Relaxed structures from a DFT study of As on Mg's site in MgO (Fm-3m)

They can include metastable forms and reference structures, such as a clean host or a free molecule. Learned potentials proposed many of the starting structures, and made any amorphous part.

A periodic cell (AsMg38O39, charge -2, atomic moments summing to 0.7 μB), relaxed in r2SCAN:
78
Lattice="-6.306 4.204 6.306 -6.306 -6.306 4.204 6.306 4.204 6.306" pbc="T T T"
O -2.094 -2.108 2.12
Mg -2.066 0.002 2.087
O -0.006 0.014 2.304
Mg -4.211 -4.252 4.223
O -4.174 -2.089 4.21
Mg -2.099 -2.103 4.205
Mg -4.181 -0.009 4.222
O -2.104 -0.011 4.235
O -4.168 2.057 4.228
Mg -2.107 2.091 4.225
O 0.007 2.12 4.242
Mg 2.122 2.089 4.231
Mg 0.005 -0.01 4.251
Mg -4.207 -2.121 6.311
O -2.108 -2.109 6.31
O -4.206 -0.022 6.299
Mg -2.14 0.002 6.303
O -0.003 -0.023 6.303
O -6.311 1.892 6.32
O -2.05 2.081 6.301
Mg 0.004 2.092 6.295
O 2.057 2.062 6.319
Mg -4.255 2.165 6.314
Mg -2.001 4.204 6.317
O 0.007 4.184 6.301
Mg 2.016 4.201 6.324
Mg -6.301 -4.239 6.398
O -4.17 -4.211 6.351
O -6.306 -2.055 6.377
Mg -6.307 -0.044 6.351
O 3.904 4.133 6.406
O -3.885 4.172 6.354
O -2.2 0.093 8.337
Mg -0.045 0.132 8.304
O -8.378 -2.109 8.394
Mg -6.301 -2.095 8.408
O -4.22 -2.109 8.404
Mg -2.107 -2.081 8.436
Mg -8.399 -0.001 8.414
Mg -4.229 0.016 8.396
O -4.23 2.126 8.415
Mg -2.139 2.134 8.397
O -0.002 2.122 8.406
Mg 2.124 2.112 8.416
Mg -6.31 2.18 8.351
Mg -4.252 4.214 8.359
Mg 0.002 4.195 8.427
O -6.306 -0.007 8.451
O -2.061 4.197 8.456
O 2.061 4.194 8.457
As -0.082 -1.632 9.959
O -8.379 0.026 10.514
Mg -6.302 0.012 10.499
O -4.222 0.02 10.503
Mg -2.091 -0.028 10.493
O -6.3 2.091 10.52
Mg -4.196 2.105 10.505
O -2.111 2.111 10.505
Mg 0.008 2.176 10.547
O -4.195 4.198 10.54
Mg -2.124 4.199 10.529
O -0.003 4.173 10.519
O -2.108 6.29 10.535
Mg 0.009 6.192 10.563
O 0.051 0.3 10.812
O -6.303 -0.083 12.542
Mg -6.295 2.047 12.536
Mg -8.391 -0.015 12.629
Mg -4.209 -0.012 12.625
O -2.118 -0.007 12.639
O -4.172 2.091 12.59
Mg -2.097 2.082 12.614
Mg -4.182 4.184 12.625
O -2.114 4.183 12.624
Mg -2.061 6.339 12.63
O -6.202 1.752 14.402
O -4.182 4.229 14.7
Mg -4.189 2.078 14.758
